Relaxed structures from a DFT study of interstitial Ag in AlN (P63mc)

They can include metastable forms and reference structures, such as a clean host or a free molecule. Learned potentials proposed many of the starting structures, and made any amorphous part.

A periodic cell (AgAl32N32, charge -1), relaxed in r2SCAN:
65
Lattice="7.7677 2.6908 -4.9791 -1.5535 8.0724 -4.9791 7.7677 2.6908 4.9791" pbc="T T T"
N 7.693 9.92 -8.08
N 4.638 9.8 -8.047
Al 6.209 8.979 -7.461
Al 3.11 8.997 -7.333
N 9.198 8.977 -5.76
N 7.819 6.275 -5.573
N 6.197 9.014 -5.573
Al 10.919 9.751 -5.563
N 10.865 11.637 -5.646
N 3.099 9.116 -5.44
N 4.767 6.333 -5.124
Al 3.026 7.238 -5.147
Al 9.403 7.232 -5.024
Al 4.665 9.945 -4.953
Al 7.771 9.876 -4.993
Al 7.824 4.498 -4.943
Al 6.387 7.275 -4.931
Al 12.415 12.463 -4.949
Ag 11.486 8.267 -3.822
N 3.01 7.229 -3.173
N 4.661 4.407 -3.091
N 1.501 4.468 -3.107
N 7.797 4.517 -3.069
N 10.851 4.552 -3.063
N 6.386 7.279 -3.133
N 4.697 9.904 -3.057
N 7.805 9.866 -3.076
Al 4.718 6.352 -3.025
N 9.335 7.17 -3.019
N 13.985 9.862 -3.02
Al 3.046 3.517 -2.684
Al 1.476 6.281 -2.65
Al 6.267 3.543 -2.613
Al 3.101 9.007 -2.591
Al 0.011 3.571 -2.48
Al 9.319 3.608 -2.475
Al 7.77 6.287 -2.451
Al 6.241 8.976 -2.461
Al 9.295 8.966 -2.35
Al 10.856 6.251 -2.296
N 12.493 7.185 -2.204
N 10.922 9.872 -2.239
Al 12.604 9.079 -2.005
N 4.807 6.414 -1.173
N 3.029 3.526 -0.819
Al 4.617 4.58 -0.78
N 6.224 3.603 -0.69
N 1.578 0.893 -0.585
N 9.293 3.583 -0.586
N 7.719 6.245 -0.563
N 6.2 8.938 -0.572
N 9.197 8.912 -0.468
N 10.78 6.194 -0.419
N 14.113 6.179 -0.428
Al 12.459 7.086 -0.146
Al 3.086 1.875 0.008
Al 10.87 4.384 0.016
Al 7.731 4.471 0.006
Al 6.128 7.119 -0.042
Al 9.235 7.136 0.032
Al 7.697 9.877 0.019
N 10.896 4.383 1.878
N 7.772 4.462 1.919
Al 9.342 3.57 2.503
Al 6.284 3.561 2.645

A periodic cell (AgAl78N78, charge -1), relaxed in r2SCAN:
157
Lattice="10.8748 2.6908 4.9791 6.2141 5.3816 -9.9581 -1.5535 8.0724 9.9581" pbc="T T T"
Al 7.775 6.286 -7.477
N 10.801 6.187 -5.791
N 7.793 6.288 -5.573
N 4.691 6.281 -5.546
Al 12.353 7.249 -5.535
Al 7.789 4.498 -4.979
Al 6.25 7.188 -4.988
Al 9.389 7.218 -5.019
Al 4.714 4.487 -4.927
Ag 11.351 8.304 -3.732
N 7.769 4.48 -3.074
N 6.217 7.192 -3.089
N 15.536 7.176 -3.064
N 7.796 9.853 -3.103
N 4.688 4.501 -3.036
N 9.29 7.157 -3.034
N 14.012 9.881 -3.048
Al 3.096 3.586 -2.549
Al 6.225 3.577 -2.488
Al 4.687 6.294 -2.46
Al 7.749 6.281 -2.497
Al 6.222 8.981 -2.494
Al 15.563 8.974 -2.475
Al 14.038 6.261 -2.354
Al 10.852 6.233 -2.321
Al 9.275 8.966 -2.328
N 10.911 9.89 -2.282
N 12.483 7.188 -2.238
Al 12.635 9.094 -2.039
N 1.534 0.879 -0.611
N 3.091 3.593 -0.64
N 6.22 3.574 -0.579
N 4.658 6.294 -0.58
N 7.729 6.286 -0.615
N 6.183 8.981 -0.591
N 7.747 11.647 -0.604
N 4.64 11.671 -0.588
N 14.005 11.678 -0.583
N 14.113 6.201 -0.452
N 9.218 8.925 -0.453
N 10.879 11.791 -0.496
N 10.774 6.219 -0.448
N 12.541 9.041 -0.224
Al 3.081 1.796 -0.089
Al 4.634 4.493 -0.075
Al 7.815 4.498 -0.1
Al 12.453 7.135 -0.129
Al 3.077 7.19 -0.054
Al 10.849 9.908 -0.121
Al 10.868 4.445 0.04
Al 6.206 7.186 -0.004
Al 4.644 9.88 0.014
Al 6.201 12.556 0
Al 9.291 12.558 -0.006
Al 9.262 7.151 0.08
Al 7.718 9.869 0.054
Al 14.088 9.929 0.141
N 3.072 1.786 1.782
N 1.504 4.521 1.794
N 4.628 4.493 1.821
N 7.86 4.526 1.75
N 0.009 1.801 1.891
N 10.885 4.445 1.92
N 12.426 7.144 1.864
N 3.089 7.188 1.857
N 6.216 7.175 1.89
N 4.656 9.869 1.914
N 7.729 9.873 1.939
N 10.841 9.887 1.867
N 9.287 12.517 1.855
N 6.209 12.56 1.899
N 12.454 12.557 1.906
N 15.549 12.576 1.896
N 9.299 7.173 1.955
N 14.044 9.912 1.997
Al 6.282 3.633 2.165
Al 3.029 3.577 2.312
Al 12.416 8.974 2.35
Al 9.255 14.308 2.332
Al 1.543 6.286 2.449
Al 4.644 6.301 2.41
Al 10.879 6.268 2.448
Al 10.867 11.656 2.445
Al 12.464 14.339 2.433
Al 9.318 3.59 2.486
Al 7.765 6.261 2.496
Al 3.099 8.967 2.481
Al 6.202 8.959 2.509
Al 9.321 8.984 2.467
Al 4.666 11.663 2.501
Al 7.754 11.659 2.506
Al 14 11.693 2.531
N 6.389 3.699 3.953
N 2.987 3.58 4.158
N 4.659 6.242 4.324
N 12.416 8.988 4.307
N 12.414 14.371 4.336
N -0.007 3.598 4.369
N 9.319 3.589 4.392
N 1.556 6.275 4.358
N 7.767 6.272 4.396
N 10.862 6.266 4.355
N 3.129 8.925 4.386
N 6.207 8.94 4.401
N 9.321 8.974 4.377
N 7.766 11.647 4.401
N 4.694 11.657 4.4
N 10.876 11.676 4.362
N 13.966 11.698 4.414
Al 4.682 4.369 4.455
Al 1.563 4.477 4.936
Al 9.322 7.177 4.947
Al 12.399 7.203 4.882
Al 10.878 9.878 4.932
Al 9.324 12.572 4.936
Al 7.746 4.47 4.964
Al 10.871 4.487 4.963
Al 3.126 7.128 4.964
Al 6.203 7.136 4.974
Al 1.588 9.816 5.017
Al 4.665 9.856 4.975
Al 7.768 9.851 4.96
Al 12.401 12.594 4.979
Al 13.952 15.259 4.99
N 10.877 9.895 6.849
N 3.128 7.15 6.868
N 0.014 7.158 6.861
N 6.213 7.166 6.875
N 9.323 7.191 6.856
N 1.561 9.827 6.904
N 4.664 9.859 6.878
N 7.775 9.864 6.855
N 9.337 12.59 6.853
N 12.431 12.587 6.884
Al 10.873 6.293 7.439
Al 6.23 8.964 7.445
Al 9.336 8.982 7.437
Al 7.791 11.659 7.423
Al 1.566 6.261 7.455
Al 7.787 6.301 7.467
Al 0 8.943 7.466
Al 3.115 8.946 7.455
Al 10.88 11.682 7.46
Al 4.675 6.317 7.573
N 3.093 8.967 9.345
N 6.242 8.976 9.344
N 9.338 8.977 9.341
N 7.795 11.64 9.309
N 10.886 11.663 9.367
Al 4.666 9.829 9.902
Al 7.788 9.873 9.924
Al 10.888 9.863 9.939
Al 6.241 7.196 9.98
Al 9.338 7.197 9.951
N 4.659 9.83 11.804
N 7.782 9.873 11.826
Al 9.329 8.98 12.447

A periodic cell (AgAl32N32, charge +2, atomic moments summing to 0.8 μB), relaxed in r2SCAN:
65
Lattice="7.7677 2.6908 -4.9791 -1.5535 8.0724 -4.9791 7.7677 2.6908 4.9791" pbc="T T T"
N 7.742 9.855 -8.058
N 4.663 9.949 -7.989
Al 6.192 8.94 -7.444
N 7.811 6.223 -5.613
N 9.336 8.878 -5.624
N 4.693 6.233 -5.547
N 6.263 8.906 -5.55
N 10.883 11.577 -5.506
N 3.137 9.011 -5.437
Al 10.924 9.697 -5.094
Al 7.816 4.453 -5.021
Al 3.132 7.144 -4.984
Al 6.27 7.119 -4.984
Al 9.354 7.102 -5.01
Al 7.817 9.8 -4.978
Al 12.437 12.508 -4.925
Al 4.793 9.76 -4.838
N 10.961 9.24 -3.254
N 4.687 4.409 -3.058
N 1.458 4.532 -3.141
N 7.901 4.507 -3.13
N 9.354 7.049 -3.119
N 12.515 7.025 -3.066
N 3.128 7.123 -3.074
N 6.265 7.129 -3.089
N 7.825 9.825 -3.073
N 13.96 9.832 -3.076
N 10.909 4.421 -3.002
N 4.726 9.788 -2.996
Ag 10.528 11.126 -2.879
Al 2.969 3.749 -2.591
Al 6.4 3.697 -2.641
Al 9.357 3.539 -2.451
Al 4.71 6.246 -2.517
Al 7.803 6.244 -2.492
Al 10.919 6.221 -2.474
Al 1.518 6.285 -2.523
Al 9.312 8.806 -2.49
Al 12.532 8.804 -2.454
Al 3.148 8.905 -2.454
Al 6.276 8.905 -2.442
Al 4.739 2.351 -1.705
N 3.232 3.472 -0.669
N 6.168 3.454 -0.683
N 1.577 0.845 -0.595
N 9.33 3.532 -0.563
N 4.739 6.195 -0.648
N 7.773 6.211 -0.601
N 10.886 6.266 -0.589
N 6.227 8.921 -0.551
N 9.342 8.941 -0.608
N 14.012 6.233 -0.539
Al 7.772 4.42 -0.007
Al 10.867 4.483 -0.011
Al 6.231 7.13 0.007
Al 9.309 7.147 -0.038
Al 12.445 7.125 -0.005
Al 7.775 9.823 0.008
Al 3.052 1.701 0.13
Al 4.71 4.471 0.051
N 7.754 4.432 1.885
N 10.776 4.67 1.912
Al 6.27 3.494 2.549
Al 9.323 3.574 2.495
Al 7.749 6.244 2.458

A periodic cell (AgAl32N32, charge +2, atomic moments summing to 0.8 μB), relaxed in r2SCAN:
65
Lattice="7.7677 2.6908 -4.9791 -1.5535 8.0724 -4.9791 7.7677 2.6908 4.9791" pbc="T T T"
N 4.607 9.897 -7.82
N 7.836 9.892 -7.817
Al 6.221 8.966 -7.469
Al 3.045 8.944 -7.4
N 4.611 6.232 -5.573
N 7.825 6.228 -5.568
N 3.048 8.941 -5.537
N 9.389 8.94 -5.538
N 10.886 11.673 -5.531
N 6.216 8.942 -5.443
Al 6.217 6.996 -5.129
Al 4.547 9.934 -5.135
Al 7.882 9.924 -5.135
Al 4.623 4.471 -4.941
Al 7.779 4.472 -4.929
Al 3.103 7.164 -4.945
Al 9.338 7.163 -4.938
Al 10.898 9.875 -4.945
Al 0.128 7.178 -4.705
Al 12.294 12.567 -4.704
Al 6.208 8.867 -3.53
N 6.219 7.092 -3.194
N 4.612 9.89 -3.205
N 7.805 9.877 -3.194
N 1.565 4.488 -3.065
N 4.653 4.501 -3.053
N 3.13 7.186 -3.053
N 12.383 7.195 -3.081
N 10.857 9.877 -3.053
N 7.773 4.485 -3.046
N 10.878 4.499 -3.046
N 9.306 7.178 -3.046
N 13.981 9.816 -2.919
Al 0.056 3.564 -2.464
Al 3.117 3.597 -2.462
Al 4.678 6.296 -2.476
Al 7.759 6.29 -2.472
Al 10.857 6.287 -2.463
Al 3.113 8.976 -2.474
Al 9.304 8.964 -2.469
Al 12.367 8.952 -2.465
Al 6.204 3.66 -2.434
Al 9.334 3.651 -2.428
Al 1.635 6.248 -2.425
Ag 6.195 9.997 -1.563
N 3.108 3.577 -0.569
N 9.327 3.646 -0.557
N 6.203 3.654 -0.562
N 4.681 6.304 -0.569
N 7.754 6.294 -0.565
N 10.863 6.283 -0.572
N 1.558 0.851 -0.546
N 13.968 6.251 -0.547
N 9.301 8.973 -0.55
Al 3.096 1.803 0.045
Al 4.63 4.51 0.009
Al 7.766 4.503 0.024
Al 10.879 4.514 0.017
Al 9.318 7.176 0.018
Al 6.218 7.085 0.129
N 6.213 8.93 0.182
N 7.765 4.48 1.919
N 10.89 4.509 1.91
Al 6.149 3.643 2.444
Al 9.368 3.629 2.452

A periodic cell (AgAl78N78, charge +2, atomic moments summing to 0.8 μB), relaxed in r2SCAN:
157
Lattice="10.8748 2.6908 4.9791 6.2141 5.3816 -9.9581 -1.5535 8.0724 9.9581" pbc="T T T"
Al 7.799 6.254 -7.494
N 4.61 6.231 -5.606
N 7.818 6.233 -5.608
N 10.886 6.27 -5.563
N 6.217 8.938 -5.458
Al 6.214 6.97 -5.129
Al 4.632 4.456 -4.951
Al 9.341 7.16 -4.979
Al 12.43 7.17 -4.97
Al 6.213 8.857 -3.539
N 6.215 7.082 -3.207
N 7.817 9.881 -3.218
N 4.648 4.479 -3.059
N 7.77 4.488 -3.056
N 9.313 7.178 -3.077
N 12.425 7.168 -3.071
N 15.531 7.158 -3.081
N 10.871 9.858 -3.066
N 13.967 9.853 -3.083
Al 3.099 3.587 -2.466
Al 6.214 3.59 -2.48
Al 4.662 6.272 -2.491
Al 7.77 6.277 -2.484
Al 10.871 6.279 -2.474
Al 13.972 6.269 -2.475
Al 15.502 8.944 -2.516
Al 9.323 8.96 -2.483
Al 12.421 8.954 -2.478
Ag 6.21 10.047 -1.603
N 1.55 0.884 -0.569
N 3.102 3.586 -0.566
N 6.216 3.587 -0.581
N 4.676 6.28 -0.591
N 7.758 6.285 -0.584
N 10.863 6.283 -0.574
N 13.966 6.266 -0.576
N 9.314 8.967 -0.572
N 12.42 8.957 -0.58
N 4.648 11.633 -0.585
N 7.779 11.633 -0.576
N 10.865 11.648 -0.579
N 13.935 11.636 -0.621
Al 3.114 1.786 -0.003
Al 1.556 4.481 0.025
Al 4.663 4.476 -0.002
Al 7.767 4.483 0.008
Al 10.868 4.491 0.014
Al 3.122 7.172 0.011
Al 9.318 7.169 0.027
Al 12.419 7.168 0.019
Al 10.887 9.858 0.019
Al 13.965 9.852 -0.001
Al 6.213 12.559 0.028
Al 9.337 12.564 0.018
Al 12.405 12.555 0.006
Al 6.217 7.072 0.106
N 6.215 8.917 0.091
Al 4.528 9.869 0.224
Al 7.9 9.867 0.229
N 15.484 12.573 1.754
N 0 1.778 1.946
N 3.118 1.779 1.889
N 4.667 4.488 1.894
N 7.768 4.494 1.911
N 10.872 4.485 1.918
N 3.122 7.185 1.91
N 9.325 7.176 1.93
N 12.425 7.173 1.921
N 10.887 9.857 1.922
N 13.992 9.868 1.902
N 6.217 12.528 1.912
N 9.324 12.556 1.911
N 12.428 12.553 1.906
N 1.554 4.478 1.953
N 6.22 7.133 2.002
N 4.61 9.889 2.061
N 7.831 9.883 2.067
Al 3.138 3.565 2.462
Al 6.217 3.588 2.491
Al 9.312 3.604 2.501
Al 1.559 6.303 2.469
Al 4.646 6.259 2.528
Al 7.794 6.266 2.544
Al 10.879 6.275 2.517
Al 6.218 8.967 2.511
Al 12.441 8.964 2.508
Al 10.876 11.654 2.503
Al 13.977 11.655 2.486
Al 9.332 14.349 2.497
Al 12.409 14.349 2.492
Al 9.372 8.947 2.577
Al 3.065 8.96 2.562
Al 4.65 11.69 2.557
Al 7.786 11.687 2.56
N 3.155 3.563 4.355
N 6.224 3.579 4.39
N 9.328 3.579 4.404
N 1.564 6.323 4.365
N 4.656 6.265 4.415
N 7.783 6.273 4.436
N 10.88 6.269 4.428
N 3.093 8.977 4.438
N 6.214 8.967 4.414
N 12.443 8.965 4.414
N 4.66 11.682 4.437
N 7.781 11.661 4.436
N 10.876 11.654 4.398
N 13.989 11.662 4.397
N 12.427 14.343 4.39
N 9.344 8.949 4.459
Al 1.68 4.549 4.83
Al 4.687 4.472 4.993
Al 7.766 4.472 4.985
Al 10.875 4.476 5.001
Al 3.128 7.195 4.989
Al 6.214 7.176 4.986
Al 9.333 7.161 5.03
Al 1.539 9.868 5.011
Al 4.664 9.871 4.992
Al 7.77 9.859 4.99
Al 10.891 9.871 5
Al 6.234 12.536 5.016
Al 9.333 12.557 5.005
Al 12.413 12.554 4.988
Al 13.961 15.245 4.987
N -0.001 7.178 6.873
N 3.142 7.197 6.88
N 6.209 7.176 6.881
N 9.329 7.165 6.95
N 1.546 9.866 6.907
N 4.664 9.876 6.89
N 7.761 9.871 6.888
N 10.882 9.88 6.89
N 9.321 12.562 6.897
N 12.424 12.552 6.887
Al 1.614 6.341 7.417
Al 7.739 6.259 7.446
Al 9.319 8.999 7.444
Al 4.674 6.272 7.479
Al 10.881 6.26 7.48
Al -0.006 8.979 7.486
Al 3.118 8.99 7.475
Al 6.21 8.97 7.468
Al 7.768 11.665 7.477
Al 10.868 11.672 7.484
N 9.311 9.017 9.342
N 3.109 8.962 9.371
N 6.21 8.963 9.37
N 7.763 11.676 9.374
N 10.868 11.672 9.382
Al 9.198 7.242 9.802
Al 7.739 9.894 9.94
Al 10.873 9.887 9.942
Al 4.66 9.866 9.962
N 7.728 9.893 11.842
N 4.657 9.869 11.859
Al 9.255 9.033 12.382

A periodic cell (AgAl32N32, charge +3, net moment 2 μB), relaxed in HSE06:
65
Lattice="7.7677 2.6908 -4.9791 -1.5535 8.0724 -4.9791 7.7677 2.6908 4.9791" pbc="T T T"
N 7.768 9.882 -8.054
N 4.686 9.927 -7.557
Al 3.101 8.953 -7.409
Al 6.27 8.927 -7.316
N 7.793 6.353 -5.669
N 10.836 11.623 -5.668
N 4.702 6.268 -5.551
N 9.358 8.963 -5.576
N 3.106 8.962 -5.49
N 6.254 8.95 -5.439
Al 4.689 4.483 -4.956
Al 3.148 7.141 -4.99
Al 6.248 7.125 -4.958
Al 9.331 7.173 -4.981
Al 7.837 9.842 -4.958
Al 10.894 9.88 -4.98
Al 4.671 9.803 -4.919
Ag 7.435 2.902 -4.089
N 1.614 4.52 -3.113
N 10.832 4.495 -3.089
N 3.121 7.129 -3.113
N 6.249 7.124 -3.077
N 9.321 7.154 -3.083
N 12.358 7.232 -3.051
N 7.846 9.837 -3.093
N 10.907 9.9 -3.083
N 13.965 9.922 -3.089
N 4.707 4.473 -3.03
N 4.664 9.809 -2.929
Al 0.03 3.759 -2.606
N 7.743 4.457 -2.574
Al 2.988 8.881 -2.604
Al 6.348 8.898 -2.593
Al 3.128 3.598 -2.484
Al 1.597 6.269 -2.481
Al 4.676 6.278 -2.484
Al 10.863 6.279 -2.459
Al 9.396 8.942 -2.518
Al 12.436 9.003 -2.459
Al 7.792 6.317 -2.429
Al 9.4 3.583 -2.337
Al 6.096 3.671 -2.089
Al 0.036 1.879 -0.921
Al 4.619 9.816 -0.915
N 13.96 6.306 -0.754
N 1.584 0.868 -0.667
N 6.267 8.978 -0.667
N 3.109 3.587 -0.592
N 4.675 6.3 -0.592
N 10.917 6.271 -0.572
N 9.395 8.942 -0.632
N 9.371 3.586 -0.46
N 7.788 6.307 -0.509
N 6.197 3.613 -0.203
Al 7.889 9.811 -0.078
Al 3.083 1.813 0.002
Al 10.949 4.504 0.022
Al 6.199 7.209 0.002
Al 9.386 7.18 -0.01
Al 7.841 4.531 0.058
Al 4.558 4.56 0.068
N 10.95 4.504 1.903
N 7.832 4.533 2.048
Al 6.158 3.635 2.157
Al 9.464 3.531 2.385

A periodic cell (AgAl32N32, charge +2, net moment 1 μB), relaxed in HSE06:
65
Lattice="7.7677 2.6908 -4.9791 -1.5535 8.0724 -4.9791 7.7677 2.6908 4.9791" pbc="T T T"
N 4.609 9.894 -7.818
N 7.831 9.891 -7.816
Al 6.221 8.966 -7.454
Al 3.043 8.944 -7.397
N 4.608 6.232 -5.576
N 7.828 6.222 -5.57
N 3.052 8.941 -5.534
N 9.389 8.94 -5.535
N 10.886 11.672 -5.526
N 6.216 8.937 -5.435
Al 6.218 6.983 -5.13
Al 4.545 9.939 -5.123
Al 7.886 9.926 -5.124
Al 4.626 4.47 -4.946
Al 7.779 4.465 -4.933
Al 3.103 7.163 -4.941
Al 9.338 7.16 -4.938
Al 10.9 9.873 -4.943
Al 0.137 7.18 -4.698
Al 12.288 12.571 -4.698
Al 6.212 8.862 -3.529
N 6.218 7.09 -3.196
N 4.624 9.89 -3.194
N 7.796 9.881 -3.187
N 1.563 4.488 -3.065
N 4.653 4.501 -3.057
N 12.381 7.197 -3.084
N 10.851 9.877 -3.051
N 7.772 4.485 -3.05
N 10.885 4.495 -3.046
N 3.127 7.19 -3.05
N 9.307 7.182 -3.046
N 13.979 9.825 -2.929
Al 0.052 3.566 -2.466
Al 3.117 3.601 -2.463
Al 4.675 6.295 -2.479
Al 7.762 6.29 -2.475
Al 10.855 6.284 -2.467
Al 3.12 8.978 -2.469
Al 9.296 8.967 -2.467
Al 12.366 8.956 -2.469
Al 6.204 3.661 -2.436
Al 9.336 3.654 -2.432
Al 1.635 6.248 -2.423
Ag 6.197 10.02 -1.557
N 3.107 3.573 -0.57
N 9.327 3.643 -0.561
N 6.205 3.655 -0.564
N 13.969 6.245 -0.55
N 4.68 6.3 -0.572
N 7.753 6.295 -0.568
N 10.863 6.285 -0.575
N 1.559 0.843 -0.55
N 9.302 8.971 -0.547
Al 3.095 1.8 0.045
Al 4.629 4.506 0.005
Al 7.769 4.505 0.021
Al 10.877 4.515 0.014
Al 9.316 7.173 0.019
Al 6.217 7.079 0.125
N 6.214 8.929 0.165
N 7.764 4.481 1.916
N 10.892 4.513 1.908
Al 6.147 3.649 2.442
Al 9.369 3.635 2.449

A periodic cell (AgAl32N32, charge +1), relaxed in HSE06:
65
Lattice="7.7677 2.6908 -4.9791 -1.5535 8.0724 -4.9791 7.7677 2.6908 4.9791" pbc="T T T"
N 7.716 9.863 -8.201
N 4.654 9.859 -8.028
Al 6.217 8.961 -7.455
Al 3.105 9.017 -7.412
Ag 9.277 9.826 -6.548
N 4.718 6.225 -5.54
N 7.781 6.291 -5.548
N 3.09 9.015 -5.545
N 6.201 8.964 -5.527
N 10.865 11.59 -5.529
Al 3.194 7.21 -5.168
Al 7.728 4.494 -4.967
Al 4.64 9.871 -4.954
Al 4.666 4.448 -4.935
Al 6.226 7.164 -4.946
Al 12.397 12.54 -4.938
Al 9.306 7.096 -4.809
N 9.299 8.928 -4.719
Al 7.628 9.861 -4.702
Al 10.967 9.851 -4.708
Al 1.539 6.137 -3.586
N 1.544 4.361 -3.24
N 3.12 7.161 -3.22
N 10.856 4.445 -3.066
N 7.709 4.46 -3.077
N 6.178 7.159 -3.053
N 12.416 7.156 -3.064
N 4.634 9.861 -3.061
N 13.992 9.861 -3.051
N 4.629 4.465 -3.042
N 9.301 7.045 -2.879
N 7.657 9.894 -2.827
N 10.953 9.889 -2.83
Al 9.305 8.935 -2.67
Al 0.009 3.592 -2.482
Al 3.073 3.577 -2.479
Al 6.179 3.568 -2.46
Al 9.257 3.598 -2.522
Al 7.689 6.22 -2.459
Al 10.911 6.213 -2.456
Al 4.613 6.257 -2.476
Al 3.111 8.957 -2.517
Al 6.123 8.923 -2.422
Al 12.496 8.922 -2.427
N 1.527 0.952 -0.566
N 3.063 3.595 -0.565
N 6.179 3.571 -0.568
N 7.68 6.206 -0.592
N 10.938 6.191 -0.586
N 13.974 6.247 -0.568
N 4.617 6.263 -0.552
N 6.136 8.915 -0.557
N 9.28 3.543 -0.546
N 9.306 8.912 -0.5
Al 9.31 6.969 -0.218
Al 7.65 9.911 -0.187
Al 3.086 1.8 0.022
Al 7.714 4.45 0.037
Al 10.865 4.43 0.038
Al 4.631 4.467 0.018
Al 6.186 7.14 0.036
N 7.732 4.484 1.928
N 10.858 4.46 1.925
Al 6.2 3.573 2.516
Al 9.285 3.642 2.544

A periodic cell (AgAl32N32, charge -1), relaxed in HSE06:
65
Lattice="7.7677 2.6908 -4.9791 -1.5535 8.0724 -4.9791 7.7677 2.6908 4.9791" pbc="T T T"
N 4.85 9.922 -8.486
N 7.76 9.861 -8.109
Al 6.153 8.999 -7.555
N 7.712 6.304 -5.603
N 4.584 6.353 -5.617
N 6.147 8.997 -5.592
N 9.216 8.955 -5.622
N 10.844 11.677 -5.578
Al 12.55 12.633 -5.351
Al 10.852 9.755 -5.243
Al 7.696 4.52 -5
Al 6.158 7.2 -5.038
Al 9.241 7.204 -4.994
Al 7.718 9.88 -5.021
Al 3.075 7.155 -4.819
Al 4.721 9.9 -4.737
N 3.05 8.962 -4.532
Al 10.839 11.741 -3.588
N 10.85 9.839 -3.348
N 4.624 4.489 -3.16
N 1.522 4.474 -3.113
N 7.659 4.507 -3.113
N 6.18 7.183 -3.146
N 12.377 7.229 -3.118
N 9.237 7.253 -3.106
N 7.766 9.911 -3.131
N 13.959 9.884 -3.107
N 3.086 7.048 -2.884
N 10.688 4.58 -2.832
N 4.751 9.945 -2.836
Al 3.113 3.494 -2.57
Al 6.103 3.473 -2.564
Al 3.062 8.967 -2.645
Al 12.357 9.054 -2.56
Al 9.154 3.561 -2.527
Al 1.486 6.227 -2.502
Al 4.687 6.222 -2.512
Al 7.727 6.288 -2.524
Al 10.799 6.413 -2.521
Al 6.295 8.947 -2.525
Al 9.337 9.065 -2.55
Ag 4.604 1.615 -1.463
N 9.17 3.537 -0.69
N 10.836 6.409 -0.674
N 13.927 6.4 -0.678
N 6.314 8.909 -0.69
N 1.507 0.938 -0.602
N 6.191 3.579 -0.552
N 4.715 6.241 -0.645
N 7.766 6.287 -0.629
N 9.337 9.033 -0.622
N 3.024 3.606 -0.548
Al 10.69 4.569 -0.373
Al 12.384 7.236 -0.057
Al 4.624 4.477 -0.022
Al 7.73 4.507 -0.019
Al 6.22 7.171 -0.024
Al 9.291 7.219 -0.025
Al 7.764 9.89 -0.038
Al 2.942 1.841 0.25
N 10.622 4.549 1.47
N 7.729 4.528 1.869
Al 9.309 3.639 2.408
Al 6.18 3.707 2.458
Al 7.745 6.297 2.46

A periodic cell (AgAl32N32, charge -2, net moment 1 μB), relaxed in HSE06:
65
Lattice="7.7677 2.6908 -4.9791 -1.5535 8.0724 -4.9791 7.7677 2.6908 4.9791" pbc="T T T"
N 4.792 10.007 -8.529
N 7.691 9.859 -8.08
Al 6.015 9.006 -7.495
Ag 3.006 8.932 -6.496
N 4.588 6.341 -5.566
N 7.717 6.315 -5.592
N 9.203 8.957 -5.63
N 10.848 11.687 -5.612
N 6.181 9.005 -5.534
Al 12.559 12.674 -5.4
Al 10.859 9.735 -5.31
Al 7.676 4.536 -4.978
Al -0.032 7.203 -4.983
Al 6.168 7.216 -5.02
Al 9.249 7.218 -4.985
Al 7.728 9.898 -5
Al 4.647 9.883 -4.844
Al 3.068 7.126 -4.734
N 3.046 8.967 -4.443
Al 10.84 11.779 -3.681
N 10.864 9.767 -3.447
N 1.51 4.488 -3.103
N 4.619 4.458 -3.124
N 7.642 4.536 -3.091
N 6.184 7.192 -3.132
N 12.403 7.238 -3.133
N 9.237 7.279 -3.099
N 7.789 9.938 -3.12
N 13.953 9.893 -3.101
N 10.683 4.606 -2.838
N 3.075 7.029 -2.821
N 4.757 9.966 -2.846
Al 3.078 3.528 -2.558
Al 10.81 6.437 -2.551
Al 3.069 8.995 -2.616
Al 6.3 8.982 -2.551
Al 6.129 3.499 -2.541
Al 9.155 3.578 -2.548
Al 1.428 6.237 -2.495
Al 4.706 6.215 -2.509
Al 7.737 6.311 -2.507
Al 9.359 9.124 -2.523
Al 12.349 9.078 -2.549
N 9.182 3.551 -0.698
N 4.743 6.237 -0.663
N 13.919 6.437 -0.701
N 10.837 6.455 -0.706
N 6.304 8.916 -0.699
N 3.037 3.609 -0.582
N 6.184 3.577 -0.582
N 7.766 6.285 -0.614
N 9.321 9.019 -0.562
N 1.447 0.939 -0.52
Al 10.686 4.614 -0.438
Al 4.631 4.481 -0.031
Al 7.74 4.496 -0.005
Al 6.22 7.183 -0.018
Al 9.287 7.212 -0.013
Al 12.383 7.224 -0.043
Al 2.997 1.828 0.155
N 10.687 4.656 1.405
N 7.794 4.528 1.88
Al 6.218 3.72 2.434
Al 9.478 3.654 2.479
Al 7.739 6.298 2.467

A periodic cell (AgAl32N32, charge -3, net moment 2 μB), relaxed in HSE06:
65
Lattice="7.7677 2.6908 -4.9791 -1.5535 8.0724 -4.9791 7.7677 2.6908 4.9791" pbc="T T T"
N 4.79 9.955 -8.543
N 7.691 9.847 -8.084
Al 6.027 8.994 -7.508
Ag 2.989 9.071 -6.514
N 9.18 8.963 -5.671
N 7.716 6.316 -5.574
N 10.855 11.677 -5.644
N 4.608 6.321 -5.545
N 6.161 9.007 -5.541
Al 10.858 9.719 -5.392
Al 12.557 12.658 -5.409
Al 7.662 4.531 -4.956
Al -0.031 7.198 -4.98
Al 6.165 7.213 -5.012
Al 9.233 7.254 -4.958
Al 7.724 9.901 -5.012
Al 3.067 7.183 -4.831
Al 4.648 9.916 -4.825
N 3.041 9.021 -4.447
Al 10.816 11.709 -3.703
N 10.865 9.733 -3.545
N 1.547 4.442 -3.076
N 4.618 4.449 -3.13
N 7.611 4.517 -3.073
N 6.192 7.195 -3.129
N 9.221 7.307 -3.074
N 12.409 7.267 -3.104
N 7.787 9.936 -3.13
N 13.967 9.884 -3.1
N 10.665 4.613 -2.816
N 3.079 7.046 -2.849
N 4.766 9.97 -2.841
Al 9.131 3.568 -2.558
Al 10.802 6.462 -2.557
Al 3.071 8.996 -2.63
Al 6.309 8.98 -2.551
Al 3.157 3.417 -2.499
Al 6.06 3.422 -2.49
Al -0.009 3.603 -2.494
Al 1.447 6.215 -2.536
Al 4.704 6.205 -2.549
Al 7.736 6.303 -2.495
Al 12.324 9.132 -2.526
Al 9.387 9.186 -2.493
N 9.165 3.541 -0.716
N 4.762 6.24 -0.699
N 10.844 6.449 -0.715
N 13.922 6.421 -0.695
N 6.31 8.911 -0.705
N 7.779 6.282 -0.602
N 1.448 0.943 -0.501
N 6.197 3.614 -0.515
N 3.019 3.67 -0.496
Al 10.688 4.6 -0.494
N 9.303 8.989 -0.524
Al 4.632 4.513 0.001
Al 7.758 4.504 0.016
Al 6.228 7.177 -0.021
Al 9.308 7.191 0.016
Al 12.383 7.211 -0.032
Al 2.986 1.872 0.165
N 10.668 4.609 1.34
N 7.807 4.527 1.903
Al 6.22 3.73 2.442
Al 9.491 3.647 2.476
